Relaxed structures: Li7TaO6

In Li7TaO6, one Li atom in 14 (site 2 of 3) was replaced by Na or Zn. All runs used one cell of 28 atoms, in which the atoms and the lattice relaxed.

Na substituting for Li (site 2 of 3) in Li7TaO6 (R3), 1 in 14, relaxed in HSE06:
28
Lattice="-5.7754 0.0279 -0.0385 -2.864 -4.7164 0.0027 0.0517 3.1089 9.6806" pbc="T T T"
Li -5.681 -0.182 0.059
O -4.04 -3.313 0.877
O -3.88 0.275 0.981
O -6.437 -1.689 1.057
Li -2.132 -2.955 1.504
Li -4.472 -1.531 1.519
Li -1.993 -0.328 1.462
Li -3.966 -3.431 2.93
Li -6.399 -1.539 3.013
Li -4.017 0.261 2.972
O -7.865 -2.924 3.384
O -2.122 -0.182 3.431
O -4.523 -1.637 3.472
Ta -2.88 -1.591 4.603
Li -2.792 1.546 4.856
O -6.966 -1.74 5.722
O -3.537 -0.087 5.766
O -0.958 1.824 5.823
Li -4.977 -1.353 6.325
Li -1.543 0.053 6.28
Li -4.882 1.278 6.264
Li -6.84 -1.796 7.74
Li -1.032 1.837 7.802
Na -3.4 0.189 8.046
O -7.177 -0.004 8.205
O -4.977 -1.426 8.284
O -5.052 1.543 8.398
Ta -5.739 -0.036 9.469

Na substituting for Li (site 2 of 3) in Li7TaO6 (R3), 1 in 14, relaxed in PBEsol:
28
Lattice="-5.7811 0.0292 -0.0345 -2.8659 -4.728 0.0031 0.0445 3.1203 9.6654" pbc="T T T"
Li -5.7 -0.176 0.056
O -4.037 -3.318 0.881
O -3.889 0.276 0.984
O -6.448 -1.69 1.061
Li -2.134 -2.961 1.497
Li -4.48 -1.533 1.513
Li -2.006 -0.33 1.451
Li -3.965 -3.438 2.93
Li -6.414 -1.531 3.023
Li -4.025 0.258 2.978
O -7.87 -2.931 3.386
O -2.127 -0.178 3.427
O -4.535 -1.641 3.47
Ta -2.886 -1.594 4.601
Li -2.801 1.554 4.835
O -6.968 -1.743 5.716
O -3.546 -0.083 5.762
O -0.965 1.828 5.816
Li -4.988 -1.351 6.31
Li -1.551 0.053 6.259
Li -4.893 1.282 6.252
Li -6.842 -1.799 7.738
Li -1.037 1.84 7.79
Na -3.406 0.197 8.047
O -7.182 -0.002 8.18
O -4.976 -1.432 8.285
O -5.059 1.554 8.39
Ta -5.751 -0.028 9.461

Na substituting for Li (site 2 of 3) in Li7TaO6 (R3), 1 in 14, relaxed in r2SCAN:
28
Lattice="-5.7774 0.0304 -0.0364 -2.8631 -4.7191 0.0022 0.047 3.1146 9.6791" pbc="T T T"
Li -5.691 -0.17 0.052
O -4.031 -3.31 0.879
O -3.884 0.275 0.986
O -6.44 -1.684 1.06
Li -2.132 -2.955 1.502
Li -4.477 -1.527 1.517
Li -1.998 -0.327 1.458
Li -3.961 -3.43 2.927
Li -6.405 -1.528 3.02
Li -4.019 0.258 2.974
O -7.861 -2.925 3.387
O -2.123 -0.176 3.431
O -4.528 -1.637 3.472
Ta -2.88 -1.592 4.607
Li -2.795 1.55 4.842
O -6.96 -1.737 5.725
O -3.539 -0.083 5.774
O -0.963 1.823 5.826
Li -4.986 -1.35 6.319
Li -1.552 0.055 6.279
Li -4.886 1.28 6.268
Li -6.838 -1.795 7.739
Li -1.038 1.838 7.797
Na -3.408 0.195 8.055
O -7.184 -0.003 8.2
O -4.975 -1.428 8.288
O -5.057 1.552 8.393
Ta -5.746 -0.029 9.47

Zn substituting for Li (site 2 of 3) in Li7TaO6 (R3), 1 in 14, spin-polarized, relaxed in HSE06:
28
Lattice="-5.554 0.076 0.0315 -2.7123 -4.7693 0.0095 -0.0981 3.2174 10.0485" pbc="T T T"
O -3.904 -3.335 1.069
O -3.753 0.285 1.144
O -6.263 -1.71 1.157
Li -1.925 -0.332 1.573
Li -2.072 -3.044 1.653
Li -4.327 -1.499 1.665
Li -3.817 -3.479 3.11
Li -6.202 -1.563 3.114
Li -3.886 0.276 3.197
O -2.001 -0.266 3.51
O -4.406 -1.71 3.628
O -7.507 -2.928 3.664
Ta -2.766 -1.571 4.763
Li -5.433 -2.968 5.039
O -3.493 -0.049 5.791
O -6.704 -1.595 6.008
O -0.972 1.909 6.048
Li -4.695 1.327 6.253
Li -1.641 0.153 6.517
Li -4.819 -1.271 6.59
Li -6.643 -1.781 8.061
Li -1.136 1.993 8.084
Zn -3.423 0.475 8.301
O -4.699 -1.105 8.626
O -7.212 -0.131 8.797
O -5.032 1.635 8.935
Ta -5.663 0.07 10.009
Li -5.533 3.199 10.068

Zn substituting for Li (site 2 of 3) in Li7TaO6 (R3), 1 in 14, spin-polarized, relaxed in PBEsol:
28
Lattice="-5.6095 0.0515 0.0013 -2.7606 -4.7771 -0.0035 -0.0315 3.2108 9.8769" pbc="T T T"
O -3.941 -3.332 1.022
O -6.299 -1.687 1.074
O -3.776 0.285 1.072
Li -1.945 -0.321 1.53
Li -2.092 -3.011 1.558
Li -4.361 -1.491 1.585
Li -3.859 -3.458 3.039
Li -6.246 -1.542 3.062
Li -3.92 0.269 3.106
O -7.59 -2.926 3.525
O -4.433 -1.663 3.547
O -2.033 -0.213 3.492
Ta -2.792 -1.594 4.69
Li -5.535 -3.084 4.969
O -3.513 -0.06 5.809
O -6.759 -1.666 5.884
O -0.967 1.884 5.938
Li -4.777 1.369 6.346
Li -4.857 -1.321 6.446
Li -1.554 0.1 6.386
Li -6.607 -1.84 7.947
Zn -3.374 0.353 8.042
Li -1.164 1.895 7.976
O -4.667 -1.188 8.464
O -7.174 -0.135 8.535
O -5.006 1.577 8.616
Ta -5.63 0.054 9.781
Li -5.569 3.171 9.827

Zn substituting for Li (site 2 of 3) in Li7TaO6 (R3), 1 in 14, spin-polarized, relaxed in r2SCAN:
28
Lattice="-5.5614 0.0718 0.028 -2.7195 -4.7715 0.0072 -0.0897 3.2187 10.0119" pbc="T T T"
O -3.904 -3.334 1.061
O -6.27 -1.7 1.139
O -3.759 0.284 1.131
Li -2.071 -3.038 1.635
Li -4.333 -1.495 1.645
Li -1.931 -0.327 1.566
Li -3.819 -3.471 3.094
Li -6.208 -1.551 3.106
Li -3.895 0.268 3.18
O -2.006 -0.249 3.51
O -7.514 -2.926 3.637
O -4.41 -1.698 3.608
Ta -2.769 -1.576 4.753
Li -5.457 -3.005 5.016
O -3.5 -0.049 5.8
O -6.708 -1.611 5.993
O -0.977 1.902 6.028
Li -4.713 1.336 6.289
Li -1.629 0.137 6.508
Li -4.825 -1.279 6.558
Li -6.624 -1.794 8.04
Li -1.15 1.973 8.057
Zn -3.412 0.463 8.248
O -4.686 -1.118 8.588
O -7.205 -0.134 8.736
O -5.027 1.628 8.864
Ta -5.658 0.07 9.961
Li -5.557 3.205 10.011
